Relaxed structures: MgZn3S4

In MgZn3S4, every S atom was replaced by O, Se or Te. Each began in the structure of MgZn3S4, and the atoms and the lattice relaxed within its symmetry.

MgZn3Se4 (P-4m2), relaxed in r2SCAN:
{"group": "P-4m2", "cell": {"a": 4.049, "c": 11.509}, "sites": [["Mg", "1c", 0.5, 0.5, 0.5], ["Se", "2g", 0, 0.5, 0.3649], ["Se", "2g", 0, 0.5, 0.8786], ["Zn", "1b", 0.5, 0.5, 0], ["Zn", "2e", 0, 0, 0.243]]}

MgZn3Se4 (P-4m2), held on the lattice of MgZn3S4, relaxed in r2SCAN:
{"group": "P-4m2", "cell": {"a": 3.854, "c": 10.944}, "sites": [["Mg", "1c", 0.5, 0.5, 0.5], ["Se", "2g", 0, 0.5, 0.3659], ["Se", "2g", 0, 0.5, 0.8782], ["Zn", "1b", 0.5, 0.5, 0], ["Zn", "2e", 0, 0, 0.2437]]}

MgZn3Se4 (P-4m2), held on the lattice of MgZn3S4, relaxed in PBEsol:
{"group": "P-4m2", "cell": {"a": 3.831, "c": 10.902}, "sites": [["Mg", "1c", 0.5, 0.5, 0.5], ["Se", "2g", 0, 0.5, 0.365], ["Se", "2g", 0, 0.5, 0.8785], ["Zn", "1b", 0.5, 0.5, 0], ["Zn", "2e", 0, 0, 0.2432]]}
